Relaxed structures: Sr2AlBiO6

In Sr2AlBiO6 at 6 GPa, every Sr atom was replaced by Ca, Sn or Pb. Each began in the structure of Sr2AlBiO6, and the atoms and the lattice relaxed at 6 GPa within its symmetry.

Sr2AlBiO6 (Fm-3m), at 6 GPa, relaxed in SCAN (VASP):
{"group": "Fm-3m", "cell": {"a": 7.849}, "sites": [["Al", "4b", 0, 0, 0.5], ["Bi", "4a", 0, 0, 0], ["O", "24e", 0, 0, 0.2608], ["Sr", "8c", 0.25, 0.25, 0.25]]}

Ca2AlBiO6 (Fm-3m), at 6 GPa, relaxed in r2SCAN (VASP):
{"group": "Fm-3m", "cell": {"a": 7.749}, "sites": [["Al", "4b", 0, 0, 0.5], ["Bi", "4a", 0, 0, 0], ["Ca", "8c", 0.25, 0.25, 0.25], ["O", "24e", 0, 0, 0.2611]]}

Ca2AlBiO6 (Fm-3m), at 6 GPa, relaxed in PBEsol (Quantum ESPRESSO):
{"group": "Fm-3m", "cell": {"a": 7.746}, "sites": [["Al", "4b", 0, 0, 0.5], ["Bi", "4a", 0, 0, 0], ["Ca", "8c", 0.25, 0.25, 0.25], ["O", "24e", 0, 0, 0.2616]]}

Ca2AlBiO6 (Fm-3m), at 6 GPa, relaxed in SCAN (VASP):
{"group": "Fm-3m", "cell": {"a": 7.736}, "sites": [["Al", "4b", 0, 0, 0.5], ["Bi", "4a", 0, 0, 0], ["Ca", "8c", 0.25, 0.25, 0.25], ["O", "24e", 0, 0, 0.2611]]}

Sn2AlBiO6 (Fm-3m), at 6 GPa, relaxed in r2SCAN (VASP):
{"group": "Fm-3m", "cell": {"a": 7.866}, "sites": [["Al", "4b", 0, 0, 0.5], ["Bi", "4a", 0, 0, 0], ["O", "24e", 0, 0, 0.2613], ["Sn", "8c", 0.25, 0.25, 0.25]]}

Sn2AlBiO6 (Fm-3m), at 6 GPa, relaxed in PBEsol (Quantum ESPRESSO):
{"group": "Fm-3m", "cell": {"a": 7.855}, "sites": [["Al", "4b", 0, 0, 0.5], ["Bi", "4a", 0, 0, 0], ["O", "24e", 0, 0, 0.262], ["Sn", "8c", 0.25, 0.25, 0.25]]}

Sn2AlBiO6 (Fm-3m), at 6 GPa, relaxed in SCAN (VASP):
{"group": "Fm-3m", "cell": {"a": 7.855}, "sites": [["Al", "4b", 0, 0, 0.5], ["Bi", "4a", 0, 0, 0], ["O", "24e", 0, 0, 0.2614], ["Sn", "8c", 0.25, 0.25, 0.25]]}

Pb2AlBiO6 (Fm-3m), at 6 GPa, relaxed in r2SCAN (VASP):
{"group": "Fm-3m", "cell": {"a": 7.907}, "sites": [["Al", "4b", 0, 0, 0.5], ["Bi", "4a", 0, 0, 0], ["O", "24e", 0, 0, 0.261], ["Pb", "8c", 0.25, 0.25, 0.25]]}

Pb2AlBiO6 (Fm-3m), at 6 GPa, relaxed in PBEsol (Quantum ESPRESSO):
{"group": "Fm-3m", "cell": {"a": 7.896}, "sites": [["Al", "4b", 0, 0, 0.5], ["Bi", "4a", 0, 0, 0], ["O", "24e", 0, 0, 0.2617], ["Pb", "8c", 0.25, 0.25, 0.25]]}

Pb2AlBiO6 (Fm-3m), at 6 GPa, relaxed in SCAN (VASP):
{"group": "Fm-3m", "cell": {"a": 7.895}, "sites": [["Al", "4b", 0, 0, 0.5], ["Bi", "4a", 0, 0, 0], ["O", "24e", 0, 0, 0.2612], ["Pb", "8c", 0.25, 0.25, 0.25]]}
